Computed properties of SnPtSe2TeS (Pm)

SnPtSe2TeS was derived from SnPtSe2Te2 (Pm; itself made from PtSe2 by substitution) by making a 1 + 1 superlattice of Te and S (001) planes (on the ordered crystal's own axes).

How was it computed?
We optimised the atoms and lattice with plane-wave PBE+D3(BJ) in GPAW, keeping the symmetry. We then ran the hybrid HSE03 (VASP) on the result.

Computing times, on virtual CPUs of a shared server
Method | k-points | One run
PBE+D3(BJ) (GPAW) | 7×5×4 | 1.9 min on 2 CPUs
TPSS (VASP) | 7×5×4 | not given
HSE03 (VASP) | 4×3×2 | not given
One run is the wall time to compute the 6-atom cell from scratch, at fixed geometry with those k-points, plus any analysis of its bands, orbitals and charges, which differs between methods.

Spin-orbit coupling is left out of the properties listed below, though the crystal holds Pt and Te. The formation energy's elemental references include the S8 molecule.

Where are the atoms?
The crystal is monoclinic (Pm). Its primitive cell in extended XYZ format, in Å:
6
Lattice="0 -3.8757 0 -5.4237 0 -0.0694 -0.0343 0 -6.6235" pbc="T T T"
Se -4 -1.938 -1.083
Se -4.005 0 -4.635
Sn -0.051 -1.938 -3.226
S -1.352 0 -2.034
Te -1.551 -1.938 -5.68
Pt -5.398 0 -0.109

Sn has 2 S at 2.62, 3 Se at 2.66 to 2.78 and 1 Te at 2.88 Å.

What does the calculation predict?
Method | Band gap (eV) | Formation energy (eV/atom) | Volume per atom (Å³)
PBE+D3(BJ) | 0.00 | −0.386 | 23.20
HSE03 | 0.17 | n/a | n/a

It has no band gap in PBE+D3(BJ).